Relaxed structures: C5H4N2O2

A uniaxial stress strained C5H4N2O2 along [010]. Positive strain is tensile. The atoms and the rest of the lattice relaxed, so that the only stress is the imposed one.

C5H4N2O2 (P21/m), relaxed in HSE06+D3 (VASP):
{"group": "P2_1/m", "cell": {"a": 5.986, "b": 6.21, "c": 7.434, "beta": 112.18}, "sites": [["C", "2e", 0.0827, 0.25, 0.8353], ["C", "2e", 0.1651, 0.75, 0.4812], ["C", "2e", 0.2016, 0.75, 0.6926], ["C", "2e", 0.3218, 0.75, 0.2344], ["C", "2e", 0.3656, 0.75, 0.4308], ["H", "2e", 0.0443, 0.75, 0.8753], ["H", "2e", 0.2633, 0.25, 0.946], ["H", "2e", 0.4526, 0.25, 0.4613], ["H", "2e", 0.4667, 0.75, 0.1814], ["N", "2e", 0.0593, 0.25, 0.6511], ["N", "2e", 0.098, 0.75, 0.1017], ["O", "2e", 0.003, 0.75, 0.7272], ["O", "2e", 0.4049, 0.75, 0.8172]]}

C5H4N2O2 (P21/m), relaxed in optB88-vdW (CP2K):
{"group": "P2_1/m", "cell": {"a": 5.964, "b": 6.02, "c": 7.49, "beta": 111.53}, "sites": [["C", "2e", 0.0859, 0.25, 0.8326], ["C", "2e", 0.1623, 0.75, 0.4826], ["C", "2e", 0.1976, 0.75, 0.6928], ["C", "2e", 0.3233, 0.75, 0.2355], ["C", "2e", 0.365, 0.75, 0.431], ["H", "2e", 0.0414, 0.75, 0.8798], ["H", "2e", 0.2666, 0.25, 0.9426], ["H", "2e", 0.4525, 0.25, 0.462], ["H", "2e", 0.4697, 0.75, 0.1821], ["N", "2e", 0.0647, 0.25, 0.6484], ["N", "2e", 0.0976, 0.75, 0.1032], ["O", "2e", 0.0055, 0.25, 0.2712], ["O", "2e", 0.4027, 0.75, 0.8177]]}

C5H4N2O2 (P21/m), -1% uniaxial strain along [010], relaxed in HSE06+D3 (VASP):
{"group": "P2_1/m", "cell": {"a": 5.985, "b": 6.148, "c": 7.433, "beta": 112.08}, "sites": [["C", "2e", 0.0829, 0.25, 0.835], ["C", "2e", 0.1649, 0.75, 0.4812], ["C", "2e", 0.2016, 0.75, 0.6926], ["C", "2e", 0.3214, 0.75, 0.2341], ["C", "2e", 0.3653, 0.75, 0.4305], ["H", "2e", 0.0443, 0.75, 0.8758], ["H", "2e", 0.2635, 0.25, 0.9455], ["H", "2e", 0.453, 0.25, 0.4619], ["H", "2e", 0.4661, 0.75, 0.1807], ["N", "2e", 0.0594, 0.25, 0.6508], ["N", "2e", 0.0977, 0.75, 0.1017], ["O", "2e", 0.0032, 0.75, 0.7277], ["O", "2e", 0.4048, 0.75, 0.817]]}

C5H4N2O2 (P21/m), -1% uniaxial strain along [010], relaxed in rVV10 (our DFT code):
{"group": "P2_1/m", "cell": {"a": 5.931, "b": 5.994, "c": 7.498, "beta": 111.77}, "sites": [["C", "2e", 0.083, 0.25, 0.8332], ["C", "2e", 0.1681, 0.75, 0.4824], ["C", "2e", 0.2042, 0.75, 0.6927], ["C", "2e", 0.3282, 0.75, 0.2349], ["C", "2e", 0.3716, 0.75, 0.4307], ["H", "2e", 0.045, 0.75, 0.8771], ["H", "2e", 0.2656, 0.25, 0.9431], ["H", "2e", 0.4444, 0.25, 0.4625], ["H", "2e", 0.4752, 0.75, 0.1815], ["N", "2e", 0.0603, 0.25, 0.6491], ["N", "2e", 0.1008, 0.75, 0.1026], ["O", "2e", 0.0004, 0.75, 0.7275], ["O", "2e", 0.4102, 0.75, 0.8174]]}

C5H4N2O2 (P21/m), -1% uniaxial strain along [010], relaxed in r2SCAN+D3(BJ) (our DFT code):
{"group": "P2_1/m", "cell": {"a": 5.929, "b": 5.968, "c": 7.423, "beta": 111.31}, "sites": [["C", "2e", 0.084, 0.25, 0.8329], ["C", "2e", 0.1636, 0.75, 0.4817], ["C", "2e", 0.1989, 0.75, 0.6927], ["C", "2e", 0.3231, 0.75, 0.2331], ["C", "2e", 0.3658, 0.75, 0.4293], ["H", "2e", 0.0423, 0.75, 0.8777], ["H", "2e", 0.2648, 0.25, 0.9423], ["H", "2e", 0.4522, 0.25, 0.4644], ["H", "2e", 0.4686, 0.75, 0.1783], ["N", "2e", 0.0621, 0.25, 0.6487], ["N", "2e", 0.0983, 0.75, 0.1022], ["O", "2e", 0.002, 0.25, 0.2716], ["O", "2e", 0.4021, 0.75, 0.8161]]}

C5H4N2O2 (P21/m), -1% uniaxial strain along [010], relaxed in r2SCAN+D3(BJ)-ATM (our DFT code):
{"group": "P2_1/m", "cell": {"a": 5.952, "b": 6.001, "c": 7.428, "beta": 111.34}, "sites": [["C", "2e", 0.0845, 0.25, 0.8329], ["C", "2e", 0.1623, 0.75, 0.4816], ["C", "2e", 0.1977, 0.75, 0.6927], ["C", "2e", 0.3211, 0.75, 0.2332], ["C", "2e", 0.3638, 0.75, 0.4292], ["H", "2e", 0.0415, 0.75, 0.8774], ["H", "2e", 0.2648, 0.25, 0.9421], ["H", "2e", 0.4549, 0.25, 0.4644], ["H", "2e", 0.4661, 0.75, 0.1784], ["N", "2e", 0.0626, 0.25, 0.6487], ["N", "2e", 0.097, 0.75, 0.1022], ["O", "2e", 0.0025, 0.25, 0.2717], ["O", "2e", 0.4001, 0.75, 0.816]]}

C5H4N2O2 (P21/m), -1% uniaxial strain along [010], relaxed in optB88-vdW (CP2K):
{"group": "P2_1/m", "cell": {"a": 5.967, "b": 5.955, "c": 7.489, "beta": 111.52}, "sites": [["C", "2e", 0.0852, 0.25, 0.8325], ["C", "2e", 0.1628, 0.75, 0.4827], ["C", "2e", 0.198, 0.75, 0.6928], ["C", "2e", 0.3237, 0.75, 0.2355], ["C", "2e", 0.3654, 0.75, 0.431], ["H", "2e", 0.042, 0.75, 0.88], ["H", "2e", 0.2659, 0.25, 0.9423], ["H", "2e", 0.4523, 0.25, 0.4621], ["H", "2e", 0.4699, 0.75, 0.182], ["N", "2e", 0.064, 0.25, 0.6483], ["N", "2e", 0.098, 0.75, 0.1032], ["O", "2e", 0.005, 0.25, 0.2711], ["O", "2e", 0.403, 0.75, 0.8178]]}

C5H4N2O2 (P21/m), -2% uniaxial strain along [010], relaxed in HSE06+D3 (VASP):
{"group": "P2_1/m", "cell": {"a": 5.985, "b": 6.086, "c": 7.433, "beta": 112.04}, "sites": [["C", "2e", 0.0827, 0.25, 0.8345], ["C", "2e", 0.165, 0.75, 0.4815], ["C", "2e", 0.2018, 0.75, 0.693], ["C", "2e", 0.3213, 0.75, 0.2342], ["C", "2e", 0.3652, 0.75, 0.4306], ["H", "2e", 0.0445, 0.75, 0.8762], ["H", "2e", 0.2633, 0.25, 0.9448], ["H", "2e", 0.4531, 0.25, 0.462], ["H", "2e", 0.4659, 0.75, 0.1807], ["N", "2e", 0.0592, 0.25, 0.6503], ["N", "2e", 0.0977, 0.75, 0.1021], ["O", "2e", 0.0035, 0.75, 0.7281], ["O", "2e", 0.4049, 0.75, 0.8172]]}

C5H4N2O2 (P21/m), -2% uniaxial strain along [010], relaxed in rVV10 (our DFT code):
{"group": "P2_1/m", "cell": {"a": 5.931, "b": 5.933, "c": 7.497, "beta": 111.72}, "sites": [["C", "2e", 0.0823, 0.25, 0.8328], ["C", "2e", 0.1687, 0.75, 0.4825], ["C", "2e", 0.2049, 0.75, 0.6928], ["C", "2e", 0.3287, 0.75, 0.2349], ["C", "2e", 0.3721, 0.75, 0.4306], ["H", "2e", 0.0458, 0.75, 0.8775], ["H", "2e", 0.2649, 0.25, 0.9426], ["H", "2e", 0.444, 0.25, 0.4627], ["H", "2e", 0.4755, 0.75, 0.1813], ["N", "2e", 0.0596, 0.25, 0.6487], ["N", "2e", 0.1014, 0.75, 0.1028], ["O", "2e", 0.0013, 0.75, 0.7279], ["O", "2e", 0.4108, 0.75, 0.8174]]}

C5H4N2O2 (P21/m), -2% uniaxial strain along [010], relaxed in r2SCAN+D3(BJ) (our DFT code):
{"group": "P2_1/m", "cell": {"a": 5.93, "b": 5.907, "c": 7.423, "beta": 111.26}, "sites": [["C", "2e", 0.0837, 0.25, 0.8325], ["C", "2e", 0.1638, 0.75, 0.4819], ["C", "2e", 0.1992, 0.75, 0.6929], ["C", "2e", 0.3232, 0.75, 0.2332], ["C", "2e", 0.3659, 0.75, 0.4293], ["H", "2e", 0.0427, 0.75, 0.8781], ["H", "2e", 0.2644, 0.25, 0.9418], ["H", "2e", 0.4522, 0.25, 0.4645], ["H", "2e", 0.4686, 0.75, 0.1781], ["N", "2e", 0.0617, 0.25, 0.6483], ["N", "2e", 0.0984, 0.75, 0.1024], ["O", "2e", 0.0015, 0.25, 0.2712], ["O", "2e", 0.4023, 0.75, 0.8162]]}

C5H4N2O2 (P21/m), -2% uniaxial strain along [010], relaxed in r2SCAN+D3(BJ)-ATM (our DFT code):
{"group": "P2_1/m", "cell": {"a": 5.953, "b": 5.94, "c": 7.428, "beta": 111.3}, "sites": [["C", "2e", 0.0843, 0.25, 0.8325], ["C", "2e", 0.1625, 0.75, 0.4818], ["C", "2e", 0.198, 0.75, 0.6929], ["C", "2e", 0.3212, 0.75, 0.2332], ["C", "2e", 0.3638, 0.75, 0.4292], ["H", "2e", 0.0418, 0.75, 0.8777], ["H", "2e", 0.2644, 0.25, 0.9416], ["H", "2e", 0.455, 0.25, 0.4645], ["H", "2e", 0.466, 0.75, 0.1783], ["N", "2e", 0.0623, 0.25, 0.6484], ["N", "2e", 0.0972, 0.75, 0.1024], ["O", "2e", 0.0021, 0.25, 0.2714], ["O", "2e", 0.4003, 0.75, 0.8161]]}

C5H4N2O2 (P21/m), -2% uniaxial strain along [010], relaxed in optB88-vdW (CP2K):
{"group": "P2_1/m", "cell": {"a": 5.968, "b": 5.895, "c": 7.488, "beta": 111.49}, "sites": [["C", "2e", 0.0851, 0.25, 0.8324], ["C", "2e", 0.1628, 0.75, 0.4827], ["C", "2e", 0.1979, 0.75, 0.6928], ["C", "2e", 0.3236, 0.75, 0.2354], ["C", "2e", 0.3653, 0.75, 0.431], ["H", "2e", 0.0419, 0.75, 0.8799], ["H", "2e", 0.2657, 0.25, 0.9422], ["H", "2e", 0.4524, 0.25, 0.4622], ["H", "2e", 0.4698, 0.75, 0.1818], ["N", "2e", 0.0639, 0.25, 0.6482], ["N", "2e", 0.0981, 0.75, 0.1032], ["O", "2e", 0.0051, 0.25, 0.2712], ["O", "2e", 0.4028, 0.75, 0.8178]]}

C5H4N2O2 (P21/m), -3% uniaxial strain along [010], relaxed in HSE06+D3 (VASP):
{"group": "P2_1/m", "cell": {"a": 5.985, "b": 6.024, "c": 7.432, "beta": 112.0}, "sites": [["C", "2e", 0.0826, 0.25, 0.834], ["C", "2e", 0.1651, 0.75, 0.4819], ["C", "2e", 0.2019, 0.75, 0.6933], ["C", "2e", 0.3212, 0.75, 0.2344], ["C", "2e", 0.3652, 0.75, 0.4308], ["H", "2e", 0.0446, 0.75, 0.8767], ["H", "2e", 0.2632, 0.25, 0.9442], ["H", "2e", 0.4532, 0.25, 0.4619], ["H", "2e", 0.4657, 0.75, 0.1807], ["N", "2e", 0.059, 0.25, 0.6498], ["N", "2e", 0.0976, 0.75, 0.1024], ["O", "2e", 0.0036, 0.75, 0.7286], ["O", "2e", 0.405, 0.75, 0.8174]]}

C5H4N2O2 (P21/m), -3% uniaxial strain along [010], relaxed in rVV10 (our DFT code):
{"group": "P2_1/m", "cell": {"a": 5.934, "b": 5.873, "c": 7.498, "beta": 111.63}, "sites": [["C", "2e", 0.0817, 0.25, 0.8325], ["C", "2e", 0.1692, 0.75, 0.4825], ["C", "2e", 0.2057, 0.75, 0.6928], ["C", "2e", 0.3287, 0.75, 0.2345], ["C", "2e", 0.3722, 0.75, 0.4302], ["H", "2e", 0.0469, 0.75, 0.8779], ["H", "2e", 0.2642, 0.25, 0.9419], ["H", "2e", 0.444, 0.25, 0.4634], ["H", "2e", 0.4753, 0.75, 0.1805], ["N", "2e", 0.0589, 0.25, 0.6484], ["N", "2e", 0.1016, 0.75, 0.1028], ["O", "2e", 0.0025, 0.75, 0.7284], ["O", "2e", 0.4115, 0.75, 0.817]]}

C5H4N2O2 (P21/m), -3% uniaxial strain along [010], relaxed in r2SCAN+D3(BJ) (our DFT code):
{"group": "P2_1/m", "cell": {"a": 5.931, "b": 5.847, "c": 7.422, "beta": 111.21}, "sites": [["C", "2e", 0.0834, 0.25, 0.8322], ["C", "2e", 0.1641, 0.75, 0.482], ["C", "2e", 0.1996, 0.75, 0.693], ["C", "2e", 0.3233, 0.75, 0.2331], ["C", "2e", 0.366, 0.75, 0.4292], ["H", "2e", 0.0431, 0.75, 0.8784], ["H", "2e", 0.264, 0.25, 0.9413], ["H", "2e", 0.4522, 0.25, 0.4647], ["H", "2e", 0.4685, 0.75, 0.1779], ["N", "2e", 0.0613, 0.25, 0.648], ["N", "2e", 0.0986, 0.75, 0.1025], ["O", "2e", 0.001, 0.25, 0.2709], ["O", "2e", 0.4026, 0.75, 0.8161]]}

C5H4N2O2 (P21/m), -3% uniaxial strain along [010], relaxed in r2SCAN+D3(BJ)-ATM (our DFT code):
{"group": "P2_1/m", "cell": {"a": 5.955, "b": 5.88, "c": 7.427, "beta": 111.25}, "sites": [["C", "2e", 0.0838, 0.25, 0.8321], ["C", "2e", 0.1629, 0.75, 0.482], ["C", "2e", 0.1984, 0.75, 0.6931], ["C", "2e", 0.3213, 0.75, 0.2332], ["C", "2e", 0.3639, 0.75, 0.4292], ["H", "2e", 0.0423, 0.75, 0.8781], ["H", "2e", 0.2639, 0.25, 0.9411], ["H", "2e", 0.455, 0.25, 0.4647], ["H", "2e", 0.4659, 0.75, 0.178], ["N", "2e", 0.0617, 0.25, 0.648], ["N", "2e", 0.0974, 0.75, 0.1026], ["O", "2e", 0.0015, 0.25, 0.271], ["O", "2e", 0.4006, 0.75, 0.8161]]}

C5H4N2O2 (P21/m), -3% uniaxial strain along [010], relaxed in optB88-vdW (CP2K):
{"group": "P2_1/m", "cell": {"a": 5.971, "b": 5.835, "c": 7.487, "beta": 111.46}, "sites": [["C", "2e", 0.0849, 0.25, 0.8323], ["C", "2e", 0.1629, 0.75, 0.4827], ["C", "2e", 0.1978, 0.75, 0.6928], ["C", "2e", 0.3234, 0.75, 0.2352], ["C", "2e", 0.3651, 0.75, 0.4308], ["H", "2e", 0.0418, 0.75, 0.8799], ["H", "2e", 0.2655, 0.25, 0.942], ["H", "2e", 0.4527, 0.25, 0.4625], ["H", "2e", 0.4695, 0.75, 0.1815], ["N", "2e", 0.0637, 0.25, 0.6481], ["N", "2e", 0.098, 0.75, 0.1032], ["O", "2e", 0.0051, 0.25, 0.2712], ["O", "2e", 0.4025, 0.75, 0.8178]]}

C5H4N2O2 (P21/m), -3% uniaxial strain along [010], other dimensions held, relaxed in HSE06+D3 (VASP):
{"group": "P2_1/m", "cell": {"a": 5.987, "b": 6.024, "c": 7.434, "beta": 112.18}, "sites": [["C", "2e", 0.0827, 0.25, 0.8345], ["C", "2e", 0.1651, 0.75, 0.4819], ["C", "2e", 0.2019, 0.75, 0.6934], ["C", "2e", 0.3216, 0.75, 0.235], ["C", "2e", 0.3655, 0.75, 0.4314], ["H", "2e", 0.0447, 0.75, 0.8766], ["H", "2e", 0.2634, 0.25, 0.9451], ["H", "2e", 0.4528, 0.25, 0.4607], ["H", "2e", 0.4663, 0.75, 0.1819], ["N", "2e", 0.0592, 0.25, 0.6503], ["N", "2e", 0.0977, 0.75, 0.1024], ["O", "2e", 0.0035, 0.75, 0.7282], ["O", "2e", 0.4052, 0.75, 0.8179]]}

C5H4N2O2 (P21/m), -3% uniaxial strain along [010], other dimensions held, relaxed in rVV10 (our DFT code):
{"group": "P2_1/m", "cell": {"a": 5.93, "b": 5.873, "c": 7.498, "beta": 111.78}, "sites": [["C", "2e", 0.0819, 0.25, 0.8331], ["C", "2e", 0.1693, 0.75, 0.4824], ["C", "2e", 0.2058, 0.75, 0.6927], ["C", "2e", 0.3293, 0.75, 0.2348], ["C", "2e", 0.3727, 0.75, 0.4305], ["H", "2e", 0.0469, 0.75, 0.8776], ["H", "2e", 0.2646, 0.25, 0.9429], ["H", "2e", 0.4432, 0.25, 0.4627], ["H", "2e", 0.4762, 0.75, 0.1813], ["N", "2e", 0.0591, 0.25, 0.649], ["N", "2e", 0.1019, 0.75, 0.1026], ["O", "2e", 0.0023, 0.75, 0.7279], ["O", "2e", 0.412, 0.75, 0.8173]]}

C5H4N2O2 (P21/m), -3% uniaxial strain along [010], other dimensions held, relaxed in r2SCAN+D3(BJ) (our DFT code):
{"group": "P2_1/m", "cell": {"a": 5.934, "b": 5.847, "c": 7.423, "beta": 111.38}, "sites": [["C", "2e", 0.0823, 0.25, 0.8327], ["C", "2e", 0.1652, 0.75, 0.4821], ["C", "2e", 0.2007, 0.75, 0.6932], ["C", "2e", 0.3246, 0.75, 0.2336], ["C", "2e", 0.3672, 0.75, 0.4298], ["H", "2e", 0.0444, 0.75, 0.8784], ["H", "2e", 0.263, 0.25, 0.9422], ["H", "2e", 0.4509, 0.25, 0.4637], ["H", "2e", 0.4699, 0.75, 0.1789], ["N", "2e", 0.0603, 0.25, 0.6485], ["N", "2e", 0.0998, 0.75, 0.1025], ["O", "2e", 0.0001, 0.75, 0.7289], ["O", "2e", 0.4039, 0.75, 0.8167]]}

C5H4N2O2 (P21/m), -3% uniaxial strain along [010], other dimensions held, relaxed in r2SCAN+D3(BJ)-ATM (our DFT code):
{"group": "P2_1/m", "cell": {"a": 5.955, "b": 5.88, "c": 7.428, "beta": 111.42}, "sites": [["C", "2e", 0.0837, 0.25, 0.8326], ["C", "2e", 0.1632, 0.75, 0.4821], ["C", "2e", 0.1987, 0.75, 0.6932], ["C", "2e", 0.3219, 0.75, 0.2338], ["C", "2e", 0.3645, 0.75, 0.4298], ["H", "2e", 0.0428, 0.75, 0.8781], ["H", "2e", 0.2639, 0.25, 0.942], ["H", "2e", 0.4543, 0.25, 0.4636], ["H", "2e", 0.4668, 0.75, 0.1791], ["N", "2e", 0.0617, 0.25, 0.6485], ["N", "2e", 0.0978, 0.75, 0.1026], ["O", "2e", 0.0012, 0.25, 0.2712], ["O", "2e", 0.4013, 0.75, 0.8167]]}

C5H4N2O2 (P21/m), -3% uniaxial strain along [010], other dimensions held, relaxed in optB88-vdW (CP2K):
{"group": "P2_1/m", "cell": {"a": 5.965, "b": 5.835, "c": 7.489, "beta": 111.51}, "sites": [["C", "2e", 0.0812, 0.25, 0.8317], ["C", "2e", 0.167, 0.75, 0.4835], ["C", "2e", 0.2024, 0.75, 0.6936], ["C", "2e", 0.3275, 0.75, 0.236], ["C", "2e", 0.3694, 0.75, 0.4316], ["H", "2e", 0.0464, 0.75, 0.8809], ["H", "2e", 0.262, 0.25, 0.9414], ["H", "2e", 0.4482, 0.25, 0.4617], ["H", "2e", 0.4738, 0.75, 0.1824], ["N", "2e", 0.0599, 0.25, 0.6475], ["N", "2e", 0.1019, 0.75, 0.1038], ["O", "2e", 0.0005, 0.25, 0.2702], ["O", "2e", 0.4076, 0.75, 0.8186]]}
